Relaxed structures: SmAg2Si2

In SmAg2Si2, one Sm atom in 6 was replaced by Sc or Hf. All runs used one cell of 30 atoms, in which the atoms and the lattice relaxed.

SmAg2Si2 (Fmmm), spin-polarized, relaxed in PBEsol:
{"group": "Fmmm", "cell": {"a": 5.935, "b": 5.948, "c": 10.505}, "sites": [["Ag", "8f", 0.25, 0.25, 0.25], ["Si", "8i", 0, 0, 0.3903], ["Sm", "4a", 0, 0, 0]]}

SmAg2Si2 (started in Fmmm), spin-polarized, relaxed in r2SCAN:
{"group": "Cmmm", "cell": {"a": 6.032, "b": 6.039, "c": 10.619}, "sites": [["Ag", "8m", 0.25, 0.25, 0.2498], ["Si", "4k", 0, 0, 0.3911], ["Si", "4l", 0, 0.5, 0.1087], ["Sm", "2a", 0, 0, 0], ["Sm", "2c", 0, 0.5, 0.5]]}

SmAg2Si2 (Fmmm), spin-polarized, relaxed in HSE06:
{"group": "Fmmm", "cell": {"a": 6.076, "b": 6.088, "c": 10.627}, "sites": [["Ag", "8f", 0.25, 0.25, 0.25], ["Si", "8i", 0, 0, 0.3913], ["Sm", "4a", 0, 0, 0]]}

Sc substituting for Sm in SmAg2Si2 (Fmmm), 1 in 6, spin-polarized, relaxed in PBEsol:
{"group": "Cmmm", "cell": {"a": 5.887, "b": 17.674, "c": 10.539}, "sites": [["Ag", "8m", 0.25, 0.25, 0.2492], ["Ag", "16r", 0.2494, 0.0824, 0.2478], ["Sc", "2a", 0, 0, 0], ["Si", "4k", 0, 0, 0.3914], ["Si", "4l", 0, 0.5, 0.1078], ["Si", "8n", 0, 0.1648, 0.1086], ["Si", "8n", 0, 0.3337, 0.3905], ["Sm", "2c", 0, 0.5, 0.5], ["Sm", "4i", 0, 0.3332, 0], ["Sm", "4j", 0, 0.1668, 0.5]]}
